Relaxed structures: In2GeSTe2

Films of In2GeSTe2 were cut with (100) or (110) faces. Each has the bulk's composition, and bare surfaces. Indices refer to the conventional cell of the ordered crystal (I4mm). The in-plane lattice was held at the bulk's, and all atoms relaxed.

The (100) surface of In2GeSTe2 (I4mm), 8.4 Å film, relaxed in r2SCAN:
24
Lattice="17.882 0 0 0 4.2481 0 0 0 19.2651" pbc="T T F"
Te 5.531 2.124 6.115
In 14.701 2.124 6.249
S 11.52 2.124 6.302
Te 0.357 2.124 6.365
Ge 9.239 2.124 6.577
In 2.996 2.124 7.31
In 11.902 0 7.994
In 5.942 0 8.101
Ge 17.84 0 8.244
Te 8.882 0 8.492
Te 15.064 0 8.524
S 3.317 0 8.724
S 12.258 2.124 10.541
Te 6.123 2.124 10.741
Te 17.823 2.124 10.773
Ge 8.899 2.124 11.021
In 14.883 2.124 11.164
In 2.961 2.124 11.271
In 11.937 0 11.956
Ge 0.298 0 12.688
Te 9.298 0 12.9
S 2.579 0 12.963
In 5.76 0 13.016
Te 14.472 0 13.15

The (100) surface of In2GeSTe2 (I4mm), 8.4 Å film, relaxed in PBEsol:
24
Lattice="17.7171 0 0 0 4.1767 0 0 0 19.2651" pbc="T T F"
In 14.519 2.088 6.219
Te 5.568 2.088 6.315
Te 0.311 2.088 6.353
S 11.494 2.088 6.439
Ge 9.161 2.088 6.745
In 2.958 2.088 7.298
In 11.867 0 8.122
Ge 0.07 0 8.259
In 5.824 0 8.385
Te 14.918 0 8.498
Te 8.878 0 8.636
S 3.018 0 8.795
S 11.877 2.088 10.47
Te 0.019 2.088 10.629
Te 6.06 2.088 10.767
In 14.682 2.088 10.88
Ge 8.928 2.088 11.006
In 3.009 2.088 11.143
In 11.817 0 11.967
Ge 0.302 0 12.52
S 2.636 0 12.826
Te 9.169 0 12.912
In 5.661 0 13.046
Te 14.426 0 12.951
